As2O2Te (R3m)

This crystal was derived from Sb2O2Te (R3m; itself made from Sb2Se2Te by substitution) by replacing Sb by As.

VASP relaxed the cell in rev-vdW-DF2, with PBE PAW potentials (O, As, Te), a 520 eV cutoff, Gaussian smearing of 0.02 eV. That geometry also served for the hybrid HSE06@PBE (GPAW), TASK (GPAW) and PBE (GPAW).

Computing times, on virtual CPUs of a shared server
Method | k-points | One run
rev-vdW-DF2 (VASP) | 8×8×8 | not given
PBE (GPAW) | 8×8×8 | 5.1 min on 2 CPUs
TASK (GPAW) | 8×8×8 | 12 min on 2 CPUs
HSE06@PBE (GPAW) | 4×4×4 | 6.4 min on 2 CPUs
One run is the wall time to compute the 5-atom cell from scratch, at fixed geometry with those k-points, plus any analysis of its bands, orbitals and charges, which differs between methods.

A machine-learned potential finds that this structure, once disturbed, distorts and gains at least 344 meV per atom. The HSE06@PBE k-mesh misses a band edge, which was reached by a step of 0.34 eV along the rev-vdW-DF2 bands. Spin-orbit coupling is left out of the properties listed below, though the crystal holds Te. In PBE, the conduction edge lies off the points of symmetry and was only roughly located, which at times puts the electron mass 10% or more off.

Band gap (eV): rev-vdW-DF2 gives 0.29, HSE06@PBE gives 0.66, TASK gives 0.82, PBE gives 0.30
Formation energy (eV/atom): rev-vdW-DF2 gives −0.417
Volume per atom (Å³): rev-vdW-DF2 gives 17.07
Harmonic-mean electron mass (m_e): PBE gives 0.239

The crystal is trigonal (R3m). Its primitive cell in extended XYZ format, in Å:
5
Lattice="1.747 3.0258 0 -1.747 3.0258 0 0 -2.0172 8.0715" pbc="T T T"
O 0 4.034 8.015
O 0 0 5.888
As 0 2.017 6.663
As 0 2.017 1.283
Te 0 4.034 3.071

Te has 3 As at 2.70 Å.